Relaxed structures: Pb2SSe

In Pb2SSe, every Pb atom was replaced by Zn, Ge or Sn. Each began in the structure of Pb2SSe, and the atoms and the lattice relaxed within its symmetry.

Zn2SSe (P4/nmm), unstable to distortion according to a learned potential, relaxed in r2SCAN (VASP):
{"group": "P4/nmm", "origin": 2, "cell": {"a": 3.678, "c": 10.394}, "sites": [["S", "2c", 0.25, 0.25, 0.6195], ["Se", "2c", 0.25, 0.25, 0.13], ["Zn", "2c", 0.25, 0.25, 0.3827], ["Zn", "2c", 0.25, 0.25, 0.8616]]}

Zn2SSe (P4/nmm), unstable to distortion according to a learned potential, relaxed in PBEsol (GPAW):
{"group": "P4/nmm", "origin": 2, "cell": {"a": 3.636, "c": 10.335}, "sites": [["S", "2c", 0.25, 0.25, 0.6201], ["Se", "2c", 0.25, 0.25, 0.1285], ["Zn", "2c", 0.25, 0.25, 0.3824], ["Zn", "2c", 0.25, 0.25, 0.8615]]}

Zn2SSe (P4/nmm), unstable to distortion according to a learned potential, relaxed in LDA (CP2K):
{"group": "P4/nmm", "origin": 2, "cell": {"a": 3.613, "c": 10.237}, "sites": [["S", "2c", 0.25, 0.25, 0.6202], ["Se", "2c", 0.25, 0.25, 0.1289], ["Zn", "2c", 0.25, 0.25, 0.3827], ["Zn", "2c", 0.25, 0.25, 0.8628]]}

Ge2SSe (P4/nmm), unstable to distortion according to a learned potential, relaxed in r2SCAN (VASP):
{"group": "P4/nmm", "origin": 2, "cell": {"a": 3.938, "c": 11.581}, "sites": [["Ge", "2c", 0.25, 0.25, 0.3583], ["Ge", "2c", 0.25, 0.25, 0.8479], ["S", "2c", 0.25, 0.25, 0.641], ["Se", "2c", 0.25, 0.25, 0.1394]]}

Ge2SSe (P4/nmm), unstable to distortion according to a learned potential, relaxed in LDA (CP2K):
{"group": "P4/nmm", "origin": 2, "cell": {"a": 3.829, "c": 10.806}, "sites": [["Ge", "2c", 0.25, 0.25, 0.3794], ["Ge", "2c", 0.25, 0.25, 0.8669], ["S", "2c", 0.25, 0.25, 0.6237], ["Se", "2c", 0.25, 0.25, 0.1271]]}

Sn2SSe (P4/nmm), unstable to distortion according to a learned potential, relaxed in r2SCAN (VASP):
{"group": "P4/nmm", "origin": 2, "cell": {"a": 4.201, "c": 12.579}, "sites": [["S", "2c", 0.25, 0.25, 0.6506], ["Se", "2c", 0.25, 0.25, 0.1487], ["Sn", "2c", 0.25, 0.25, 0.3649], ["Sn", "2c", 0.25, 0.25, 0.8573]]}

Sn2SSe (P4/nmm), unstable to distortion according to a learned potential, relaxed in PBEsol (GPAW):
{"group": "P4/nmm", "origin": 2, "cell": {"a": 4.12, "c": 11.69}, "sites": [["S", "2c", 0.25, 0.25, 0.6237], ["Se", "2c", 0.25, 0.25, 0.1265], ["Sn", "2c", 0.25, 0.25, 0.3799], ["Sn", "2c", 0.25, 0.25, 0.8684]]}

Sn2SSe (P4/nmm), unstable to distortion according to a learned potential, relaxed in LDA (CP2K):
{"group": "P4/nmm", "origin": 2, "cell": {"a": 4.092, "c": 11.611}, "sites": [["S", "2c", 0.25, 0.25, 0.6239], ["Se", "2c", 0.25, 0.25, 0.1266], ["Sn", "2c", 0.25, 0.25, 0.3797], ["Sn", "2c", 0.25, 0.25, 0.8686]]}

Sn2SSe (P4/nmm), held on the lattice of Pb2SSe, relaxed in r2SCAN (VASP):
{"group": "P4/nmm", "origin": 2, "cell": {"a": 4.297, "c": 12.173}, "sites": [["S", "2c", 0.25, 0.25, 0.6029], ["Se", "2c", 0.25, 0.25, 0.1096], ["Sn", "2c", 0.25, 0.25, 0.3914], ["Sn", "2c", 0.25, 0.25, 0.8848]]}

Sn2SSe (P4/nmm), held on the lattice of Pb2SSe, relaxed in PBEsol (GPAW):
{"group": "P4/nmm", "origin": 2, "cell": {"a": 4.237, "c": 12.012}, "sites": [["S", "2c", 0.25, 0.25, 0.6119], ["Se", "2c", 0.25, 0.25, 0.1182], ["Sn", "2c", 0.25, 0.25, 0.3892], ["Sn", "2c", 0.25, 0.25, 0.8814]]}

Sn2SSe (P4/nmm), held on the lattice of Pb2SSe, relaxed in LDA (CP2K):
{"group": "P4/nmm", "origin": 2, "cell": {"a": 4.173, "c": 11.835}, "sites": [["S", "2c", 0.25, 0.25, 0.6178], ["Se", "2c", 0.25, 0.25, 0.1226], ["Sn", "2c", 0.25, 0.25, 0.3846], ["Sn", "2c", 0.25, 0.25, 0.8751]]}
